Relaxed structures: Pd3Au2Ga2

A uniaxial stress strained Pd3Au2Ga2 along [001]. Positive strain is tensile. Indices refer to the conventional cell of the ordered crystal (C2/m). The atoms and the rest of the lattice relaxed, so that the only stress is the imposed one.

Pd3Au2Ga2 (C2/m), relaxed in HSE06:
{"group": "C2/m", "cell": {"a": 7.522, "b": 4.341, "c": 7.349, "beta": 110.25}, "sites": [["Au", "4i", 0.134, 0, 0.4027], ["Ga", "4i", 0.0997, 0.5, 0.7984], ["Pd", "2a", 0, 0, 0], ["Pd", "4i", 0.2277, 0.5, 0.1839]]}

Pd3Au2Ga2 (C2/m), relaxed in HSE12s:
{"group": "C2/m", "cell": {"a": 7.483, "b": 4.352, "c": 7.366, "beta": 110.22}, "sites": [["Au", "4i", 0.1344, 0, 0.4024], ["Ga", "4i", 0.1021, 0.5, 0.8011], ["Pd", "2a", 0, 0, 0], ["Pd", "4i", 0.227, 0.5, 0.1844]]}

Pd3Au2Ga2 (C2/m), -1% uniaxial strain along [001], relaxed in r2SCAN (doubtful: the cells may differ in a second way, such as a distortion that only some of them made, so their differences needn't come from the stated change):
{"group": "C2/m", "cell": {"a": 8.202, "b": 4.008, "c": 7.287, "beta": 109.57}, "sites": [["Au", "4i", 0.128, 0, 0.4063], ["Ga", "4i", 0.0668, 0.5, 0.7972], ["Pd", "2a", 0, 0, 0], ["Pd", "4i", 0.2461, 0.5, 0.18]]}

Pd3Au2Ga2 (C2/m), -1% uniaxial strain along [001], relaxed in PBEsol (doubtful: the cells may differ in a second way, such as a distortion that only some of them made, so their differences needn't come from the stated change):
{"group": "C2/m", "cell": {"a": 8.02, "b": 4.041, "c": 7.158, "beta": 108.71}, "sites": [["Au", "4i", 0.1305, 0, 0.4061], ["Ga", "4i", 0.0709, 0.5, 0.7887], ["Pd", "2a", 0, 0, 0], ["Pd", "4i", 0.2407, 0.5, 0.1766]]}

Pd3Au2Ga2 (C2/m), -1% uniaxial strain along [001], relaxed in HSE06 (doubtful: the cells may differ in a second way, such as a distortion that only some of them made, so their differences needn't come from the stated change):
{"group": "C2/m", "cell": {"a": 7.914, "b": 4.145, "c": 7.277, "beta": 109.27}, "sites": [["Au", "4i", 0.1306, 0, 0.4043], ["Ga", "4i", 0.0783, 0.5, 0.7937], ["Pd", "2a", 0, 0, 0], ["Pd", "4i", 0.2384, 0.5, 0.1795]]}

Pd3Au2Ga2 (C2/m), -1% uniaxial strain along [001], relaxed in HSE12s (doubtful: the cells may differ in a second way, such as a distortion that only some of them made, so their differences needn't come from the stated change):
{"group": "C2/m", "cell": {"a": 7.894, "b": 4.146, "c": 7.289, "beta": 109.35}, "sites": [["Au", "4i", 0.1304, 0, 0.4041], ["Ga", "4i", 0.0795, 0.5, 0.7956], ["Pd", "2a", 0, 0, 0], ["Pd", "4i", 0.2381, 0.5, 0.1799]]}

Pd3Au2Ga2 (C2/m), -2% uniaxial strain along [001], relaxed in r2SCAN (doubtful: the cells may differ in a second way, such as a distortion that only some of them made, so their differences needn't come from the stated change):
{"group": "C2/m", "cell": {"a": 8.232, "b": 4.002, "c": 7.213, "beta": 108.91}, "sites": [["Au", "4i", 0.1287, 0, 0.4065], ["Ga", "4i", 0.0671, 0.5, 0.7941], ["Pd", "2a", 0, 0, 0], ["Pd", "4i", 0.2446, 0.5, 0.1775]]}

Pd3Au2Ga2 (C2/m), -2% uniaxial strain along [001], relaxed in PBEsol (doubtful: the cells may differ in a second way, such as a distortion that only some of them made, so their differences needn't come from the stated change):
{"group": "C2/m", "cell": {"a": 8.062, "b": 4.033, "c": 7.086, "beta": 108.07}, "sites": [["Au", "4i", 0.131, 0, 0.4067], ["Ga", "4i", 0.0703, 0.5, 0.7855], ["Pd", "2a", 0, 0, 0], ["Pd", "4i", 0.2399, 0.5, 0.1741]]}

Pd3Au2Ga2 (C2/m), -2% uniaxial strain along [001], relaxed in HSE06 (doubtful: the cells may differ in a second way, such as a distortion that only some of them made, so their differences needn't come from the stated change):
{"group": "C2/m", "cell": {"a": 7.941, "b": 4.141, "c": 7.203, "beta": 108.75}, "sites": [["Au", "4i", 0.131, 0, 0.4048], ["Ga", "4i", 0.0775, 0.5, 0.7909], ["Pd", "2a", 0, 0, 0], ["Pd", "4i", 0.2378, 0.5, 0.1776]]}

Pd3Au2Ga2 (C2/m), -2% uniaxial strain along [001], relaxed in HSE12s (doubtful: the cells may differ in a second way, such as a distortion that only some of them made, so their differences needn't come from the stated change):
{"group": "C2/m", "cell": {"a": 7.915, "b": 4.145, "c": 7.216, "beta": 108.86}, "sites": [["Au", "4i", 0.1308, 0, 0.4046], ["Ga", "4i", 0.079, 0.5, 0.7928], ["Pd", "2a", 0, 0, 0], ["Pd", "4i", 0.2372, 0.5, 0.1781]]}

Pd3Au2Ga2 (C2/m), -3% uniaxial strain along [001], relaxed in r2SCAN (doubtful: the cells may differ in a second way, such as a distortion that only some of them made, so their differences needn't come from the stated change):
{"group": "C2/m", "cell": {"a": 8.265, "b": 3.998, "c": 7.139, "beta": 108.32}, "sites": [["Au", "4i", 0.129, 0, 0.4073], ["Ga", "4i", 0.0667, 0.5, 0.7909], ["Pd", "2a", 0, 0, 0], ["Pd", "4i", 0.2438, 0.5, 0.1752]]}

Pd3Au2Ga2 (C2/m), -3% uniaxial strain along [001], relaxed in PBEsol (doubtful: the cells may differ in a second way, such as a distortion that only some of them made, so their differences needn't come from the stated change):
{"group": "C2/m", "cell": {"a": 8.12, "b": 4.009, "c": 7.014, "beta": 107.17}, "sites": [["Au", "4i", 0.1316, 0, 0.4074], ["Ga", "4i", 0.0704, 0.5, 0.7815], ["Pd", "2a", 0, 0, 0], ["Pd", "4i", 0.238, 0.5, 0.1708]]}

Pd3Au2Ga2 (C2/m), -3% uniaxial strain along [001], relaxed in HSE06 (doubtful: the cells may differ in a second way, such as a distortion that only some of them made, so their differences needn't come from the stated change):
{"group": "C2/m", "cell": {"a": 7.993, "b": 4.127, "c": 7.129, "beta": 108.13}, "sites": [["Au", "4i", 0.1313, 0, 0.4053], ["Ga", "4i", 0.0763, 0.5, 0.7879], ["Pd", "2a", 0, 0, 0], ["Pd", "4i", 0.2372, 0.5, 0.1753]]}

Pd3Au2Ga2 (C2/m), -3% uniaxial strain along [001], relaxed in HSE12s (doubtful: the cells may differ in a second way, such as a distortion that only some of them made, so their differences needn't come from the stated change):
{"group": "C2/m", "cell": {"a": 7.942, "b": 4.142, "c": 7.142, "beta": 108.3}, "sites": [["Au", "4i", 0.1313, 0, 0.4051], ["Ga", "4i", 0.0786, 0.5, 0.7898], ["Pd", "2a", 0, 0, 0], ["Pd", "4i", 0.2363, 0.5, 0.1761]]}

Pd3Au2Ga2 (C2/m), -3% uniaxial strain along [001], other dimensions held, relaxed in r2SCAN:
{"group": "C2/m", "cell": {"a": 7.449, "b": 4.342, "c": 7.14, "beta": 109.17}, "sites": [["Au", "4i", 0.1351, 0, 0.4034], ["Ga", "4i", 0.099, 0.5, 0.7895], ["Pd", "2a", 0, 0, 0], ["Pd", "4i", 0.2251, 0.5, 0.1798]]}

Pd3Au2Ga2 (C2/m), -3% uniaxial strain along [001], other dimensions held, relaxed in PBEsol:
{"group": "C2/m", "cell": {"a": 7.432, "b": 4.322, "c": 7.014, "beta": 109.58}, "sites": [["Au", "4i", 0.1356, 0, 0.4051], ["Ga", "4i", 0.0948, 0.5, 0.7792], ["Pd", "2a", 0, 0, 0], ["Pd", "4i", 0.2237, 0.5, 0.1746]]}

Pd3Au2Ga2 (C2/m), -3% uniaxial strain along [001], other dimensions held, relaxed in HSE06:
{"group": "C2/m", "cell": {"a": 7.488, "b": 4.346, "c": 7.131, "beta": 109.71}, "sites": [["Au", "4i", 0.1351, 0, 0.4044], ["Ga", "4i", 0.097, 0.5, 0.7861], ["Pd", "2a", 0, 0, 0], ["Pd", "4i", 0.2246, 0.5, 0.1775]]}

Pd3Au2Ga2 (C2/m), -3% uniaxial strain along [001], other dimensions held, relaxed in HSE12s:
{"group": "C2/m", "cell": {"a": 7.451, "b": 4.355, "c": 7.143, "beta": 109.63}, "sites": [["Au", "4i", 0.1353, 0, 0.4043], ["Ga", "4i", 0.0993, 0.5, 0.7887], ["Pd", "2a", 0, 0, 0], ["Pd", "4i", 0.2239, 0.5, 0.1781]]}
